Relaxed structures: LaRu2Zn2C

One point defect at a time was put into LaRu2Zn2C: C vacancy; Ru vacancy. The perfect cell has 24 atoms. Its lattice was held, and the atoms relaxed.

A neutral C vacancy in LaRu2Zn2C (P4/mmm), 24-atom cell, relaxed in r2SCAN (VASP):
{"group": "I4/mmm", "cell": {"a": 8.224, "c": 11.239}, "sites": [["C", "2b", 0, 0, 0.5], ["C", "4c", 0, 0.5, 0], ["La", "4d", 0, 0.5, 0.25], ["La", "4e", 0, 0, 0.2471], ["Ru", "8i", 0, 0.2654, 0], ["Ru", "8j", 0, 0.2436, 0.5], ["Zn", "16m", 0.2471, 0.2471, 0.1363]]}

A neutral C vacancy in LaRu2Zn2C (P4/mmm), 24-atom cell, relaxed in PBEsol (VASP):
{"group": "I4/mmm", "cell": {"a": 8.156, "c": 11.149}, "sites": [["C", "2b", 0, 0, 0.5], ["C", "4c", 0, 0.5, 0], ["La", "4d", 0, 0.5, 0.25], ["La", "4e", 0, 0, 0.2479], ["Ru", "8i", 0, 0.2624, 0], ["Ru", "8j", 0, 0.2448, 0.5], ["Zn", "16m", 0.2472, 0.2472, 0.1378]]}

A neutral Ru vacancy in LaRu2Zn2C (P4/mmm), 24-atom cell, relaxed in r2SCAN (VASP):
{"group": "Immm", "cell": {"a": 8.224, "b": 8.224, "c": 11.239}, "sites": [["C", "4e", 0.2494, 0, 0], ["C", "4f", 0.248, 0.5, 0], ["La", "8m", 0.2398, 0, 0.2532], ["Ru", "2a", 0, 0, 0], ["Ru", "2c", 0, 0, 0.5], ["Ru", "2d", 0, 0.5, 0], ["Ru", "8n", 0.2417, 0.2419, 0], ["Zn", "8l", 0, 0.2553, 0.1439], ["Zn", "8l", 0, 0.27, 0.3762]]}

A neutral Ru vacancy in LaRu2Zn2C (P4/mmm), 24-atom cell, relaxed in PBEsol (VASP):
{"group": "Immm", "cell": {"a": 8.156, "b": 8.156, "c": 11.149}, "sites": [["C", "4e", 0.2499, 0, 0], ["C", "4f", 0.2483, 0.5, 0], ["La", "8m", 0.238, 0, 0.2544], ["Ru", "2a", 0, 0, 0], ["Ru", "2c", 0, 0, 0.5], ["Ru", "2d", 0, 0.5, 0], ["Ru", "8n", 0.2411, 0.2434, 0], ["Zn", "8l", 0, 0.2556, 0.1457], ["Zn", "8l", 0, 0.274, 0.3759]]}
